Relaxed structures: SiSn

In SiSn, one Sn atom in 16 (next to 2 Si and 2 Sn) was replaced by N, As or Sb. All runs used one cell of 32 atoms, in which the atoms and the lattice relaxed.

SiSn (P1), relaxed in r2SCAN:
32
Lattice="-7.0855 -6.3439 -0.0176 -5.815 2.1143 -7.2544 1.2705 -8.4589 -7.2377" pbc="T T T"
Sn -6.534 -8.459 -13.59
Si -5.906 -6.345 -12.132
Sn -10.409 -8.46 -11.878
Sn -3.323 -6.345 -11.861
Sn -9.488 -10.575 -10.401
Sn -2.402 -8.46 -10.383
Sn -9.488 -6.345 -10.401
Si -6.94 -10.573 -9.952
Si -6.94 -6.344 -9.952
Si -6.492 -12.688 -8.722
Si -6.492 -8.459 -8.721
Si -6.492 -4.229 -8.721
Sn -3.959 -8.459 -8.106
Sn -11.045 -6.344 -8.123
Sn -3.959 -4.229 -8.105
Si -3.291 -10.573 -6.806
Si -3.291 -6.344 -6.805
Si -10.377 -4.229 -6.823
Si -3.291 -2.115 -6.805
Sn -7.805 -8.459 -6.353
Sn -7.805 -4.229 -6.353
Sn -0.719 -6.344 -6.335
Si -7.176 -10.573 -4.895
Si -7.176 -6.344 -4.895
Si -7.176 -2.115 -4.895
Sn -4.594 -6.345 -4.624
Sn -4.594 -2.116 -4.624
Sn -3.673 -4.23 -3.146
Si -8.211 -6.344 -2.715
Si -1.125 -4.229 -2.698
Si -0.677 -2.114 -1.467
Sn -5.23 -4.229 -0.868

SiSn (P1), relaxed in PBEsol:
32
Lattice="-7.0638 -6.3214 -0.0176 -5.7974 2.107 -7.226 1.2652 -8.4275 -7.2075" pbc="T T T"
Sn -6.515 -8.427 -13.536
Si -5.893 -6.321 -12.083
Sn -10.383 -8.43 -11.832
Sn -3.319 -6.323 -11.815
Sn -9.45 -10.537 -10.357
Sn -9.45 -6.323 -10.357
Sn -2.387 -8.429 -10.339
Si -6.912 -10.534 -9.905
Si -6.912 -6.32 -9.905
Si -6.48 -12.641 -8.687
Si -6.48 -8.427 -8.687
Si -6.48 -4.213 -8.687
Sn -3.954 -8.427 -8.076
Sn -11.017 -6.321 -8.094
Sn -3.954 -4.213 -8.076
Si -3.28 -10.534 -6.78
Si -3.279 -6.32 -6.78
Si -10.342 -4.213 -6.798
Si -3.279 -2.106 -6.78
Sn -7.78 -8.428 -6.328
Sn -0.717 -6.32 -6.311
Sn -7.78 -4.214 -6.329
Si -7.159 -10.535 -4.875
Si -7.159 -6.321 -4.875
Si -7.159 -2.107 -4.875
Sn -4.585 -6.323 -4.607
Sn -4.585 -2.109 -4.607
Sn -3.652 -4.216 -3.131
Si -8.177 -6.321 -2.697
Si -1.114 -4.213 -2.679
Si -0.682 -2.106 -1.462
Sn -5.22 -4.214 -0.868

N substituting for Sn (next to 2 Si and 2 Sn) in SiSn (P1), 1 in 16, relaxed in r2SCAN:
32
Lattice="-6.9488 -6.1026 -0.1085 -5.8589 2.1061 -7.3338 1.1667 -8.1525 -7.1476" pbc="T T T"
Sn -6.512 -8.052 -13.608
N -3.846 -5.815 -12.372
Si -5.563 -5.973 -12.291
Sn -10.348 -8.323 -11.839
Sn -9.609 -10.853 -10.648
Sn -9.352 -6.095 -10.48
Sn -2.423 -7.686 -10.355
Si -6.768 -6.053 -10.092
Si -7.049 -10.183 -10.017
Si -6.515 -8.131 -8.797
Si -6.437 -12.163 -8.745
Si -6.645 -4.044 -8.704
Sn -10.926 -5.987 -8.175
Sn -4.098 -4.092 -8.165
Sn -4.003 -8.174 -8.123
Si -3.292 -2.037 -6.86
Si -3.329 -6.11 -6.785
Si -3.216 -10.138 -6.691
Si -10.788 -3.941 -6.59
Sn -7.706 -8.125 -6.416
Sn -0.779 -6.114 -6.329
Sn -8.041 -4.019 -6.318
Si -7.127 -1.968 -4.967
Si -7.037 -10.198 -4.942
Si -7.135 -6.065 -4.923
Sn -4.556 -1.769 -4.66
Sn -4.582 -6.082 -4.612
Sn -3.639 -3.933 -3.15
Si -8.06 -6.111 -2.748
Si -1.121 -4.11 -2.688
Si -0.61 -2.085 -1.477
Sn -5.125 -4.045 -0.852

N substituting for Sn (next to 2 Si and 2 Sn) in SiSn (P1), 1 in 16, relaxed in PBEsol:
32
Lattice="-6.9265 -6.0724 -0.1147 -5.8521 2.1011 -7.2949 1.1652 -8.1229 -7.1065" pbc="T T T"
Sn -6.499 -8.016 -13.531
N -3.846 -5.787 -12.267
Si -5.569 -5.944 -12.211
Sn -10.326 -8.277 -11.771
Sn -9.583 -10.799 -10.606
Sn -9.323 -6.05 -10.428
Sn -2.396 -7.638 -10.347
Si -7.041 -10.137 -9.96
Si -6.751 -6.024 -10.033
Si -6.501 -8.096 -8.756
Si -6.42 -12.114 -8.704
Si -6.65 -4.028 -8.646
Sn -3.986 -8.147 -8.125
Sn -10.892 -5.952 -8.127
Sn -4.103 -4.076 -8.136
Si -3.323 -6.093 -6.771
Si -3.274 -2.04 -6.833
Si -3.202 -10.08 -6.659
Si -10.762 -3.921 -6.537
Sn -7.677 -8.089 -6.383
Sn -0.785 -6.096 -6.298
Sn -8.043 -4.002 -6.278
Si -7.012 -10.158 -4.923
Si -7.119 -6.035 -4.896
Si -7.116 -1.957 -4.942
Sn -4.572 -6.046 -4.599
Sn -4.549 -1.763 -4.645
Sn -3.62 -3.909 -3.129
Si -8.033 -6.093 -2.727
Si -1.11 -4.102 -2.668
Si -0.597 -2.085 -1.463
Sn -5.113 -4.028 -0.84

As substituting for Sn (next to 2 Si and 2 Sn) in SiSn (P1), 1 in 16, relaxed in r2SCAN:
32
Lattice="-7.0316 -6.3635 -0.0158 -5.7732 2.1253 -7.1795 1.2707 -8.4943 -7.1678" pbc="T T T"
Sn -6.421 -8.485 -13.459
Si -5.749 -6.363 -12.008
Sn -10.331 -8.468 -11.766
As -3.285 -6.371 -11.727
Sn -9.444 -10.655 -10.352
Sn -2.395 -8.45 -10.343
Sn -9.37 -6.364 -10.264
Si -6.883 -10.644 -9.86
Si -6.814 -6.369 -9.835
Si -6.442 -12.726 -8.663
Si -6.479 -8.5 -8.671
Si -6.476 -4.248 -8.648
Sn -3.954 -8.47 -8.051
Sn -10.989 -6.348 -8.004
Sn -3.952 -4.292 -8.027
Si -3.222 -10.566 -6.75
Si -3.267 -2.147 -6.775
Si -3.242 -6.391 -6.724
Si -10.374 -4.238 -6.638
Sn -7.744 -8.481 -6.299
Sn -0.664 -6.367 -6.276
Sn -7.77 -4.248 -6.267
Si -7.134 -10.599 -4.852
Si -7.124 -6.365 -4.853
Si -7.134 -2.127 -4.854
Sn -4.552 -6.37 -4.552
Sn -4.561 -2.14 -4.587
Sn -3.634 -4.248 -3.066
Si -8.141 -6.329 -2.689
Si -1.089 -4.249 -2.65
Si -0.697 -2.114 -1.503
Sn -5.208 -4.231 -0.792

As substituting for Sn (next to 2 Si and 2 Sn) in SiSn (P1), 1 in 16, relaxed in PBEsol:
32
Lattice="-7.0102 -6.3292 -0.0211 -5.7617 2.1145 -7.1598 1.2643 -8.4518 -7.1452" pbc="T T T"
Sn -6.406 -8.439 -13.421
Si -5.736 -6.331 -11.972
Sn -10.314 -8.417 -11.74
As -3.284 -6.34 -11.689
Sn -9.418 -10.595 -10.332
Sn -2.387 -8.413 -10.318
Sn -9.341 -6.331 -10.234
Si -6.867 -10.585 -9.832
Si -6.793 -6.336 -9.807
Si -6.428 -12.659 -8.639
Si -6.469 -8.458 -8.645
Si -6.465 -4.227 -8.619
Sn -3.948 -8.426 -8.038
Sn -10.965 -6.312 -7.986
Sn -3.945 -4.274 -8.01
Si -3.261 -2.138 -6.761
Si -3.208 -10.507 -6.733
Si -3.231 -6.362 -6.706
Si -10.348 -4.214 -6.623
Sn -7.726 -8.435 -6.286
Sn -0.663 -6.337 -6.258
Sn -7.755 -4.224 -6.253
Si -7.12 -10.543 -4.843
Si -7.107 -6.332 -4.842
Si -7.119 -2.115 -4.843
Sn -4.555 -2.137 -4.58
Sn -4.544 -6.339 -4.542
Sn -3.62 -4.229 -3.053
Si -8.115 -6.296 -2.684
Si -1.083 -4.229 -2.641
Si -0.698 -2.102 -1.499
Sn -5.196 -4.205 -0.789

Sb substituting for Sn (next to 2 Si and 2 Sn) in SiSn (P1), 1 in 16, relaxed in r2SCAN:
32
Lattice="-7.0622 -6.4055 -0.0048 -5.7857 2.138 -7.1984 1.2851 -8.5479 -7.197" pbc="T T T"
Sn -6.462 -8.555 -13.51
Si -5.894 -6.406 -12.053
Sn -10.363 -8.519 -11.796
Sb -3.276 -6.411 -11.751
Sn -9.422 -10.621 -10.296
Sn -2.351 -8.606 -10.294
Sn -9.417 -6.401 -10.312
Si -6.863 -10.697 -9.865
Si -6.867 -6.41 -9.845
Si -6.464 -12.816 -8.688
Si -6.483 -8.549 -8.689
Si -6.483 -4.268 -8.686
Sn -3.961 -8.534 -8.042
Sn -11.017 -6.415 -8.047
Sn -3.962 -4.292 -8.033
Si -3.253 -10.664 -6.769
Si -3.263 -6.417 -6.755
Si -10.335 -4.268 -6.775
Si -3.266 -2.147 -6.777
Sn -7.76 -8.541 -6.306
Sn -0.685 -6.393 -6.308
Sn -7.754 -4.274 -6.294
Si -7.16 -10.673 -4.854
Si -7.147 -6.41 -4.859
Si -7.158 -2.137 -4.857
Sn -4.566 -6.407 -4.571
Sn -4.576 -2.159 -4.598
Sn -3.641 -4.276 -3.104
Si -8.14 -6.393 -2.671
Si -1.093 -4.273 -2.658
Si -0.691 -2.134 -1.499
Sn -5.229 -4.253 -0.839

Sb substituting for Sn (next to 2 Si and 2 Sn) in SiSn (P1), 1 in 16, relaxed in PBEsol:
32
Lattice="-7.0387 -6.3703 -0.0105 -5.774 2.1281 -7.1774 1.2795 -8.5057 -7.1727" pbc="T T T"
Sn -6.446 -8.509 -13.469
Si -5.881 -6.372 -12.016
Sn -10.343 -8.47 -11.768
Sb -3.273 -6.379 -11.711
Sn -9.393 -10.559 -10.271
Sn -2.343 -8.568 -10.264
Sn -9.386 -6.367 -10.283
Si -6.843 -10.641 -9.835
Si -6.846 -6.377 -9.814
Si -6.448 -12.749 -8.662
Si -6.47 -8.507 -8.663
Si -6.471 -4.246 -8.657
Sn -3.954 -8.489 -8.023
Sn -10.99 -6.379 -8.03
Sn -3.957 -4.273 -8.012
Si -3.239 -10.606 -6.751
Si -10.306 -4.243 -6.761
Si -3.257 -2.138 -6.761
Si -3.251 -6.386 -6.734
Sn -7.738 -8.495 -6.292
Sn -0.683 -6.362 -6.288
Sn -7.736 -4.25 -6.278
Si -7.142 -10.616 -4.843
Si -7.129 -6.376 -4.849
Si -7.143 -2.123 -4.846
Sn -4.558 -6.373 -4.56
Sn -4.57 -2.151 -4.59
Sn -3.626 -4.254 -3.094
Si -8.111 -6.358 -2.666
Si -1.088 -4.252 -2.648
Si -0.692 -2.123 -1.493
Sn -5.215 -4.228 -0.839
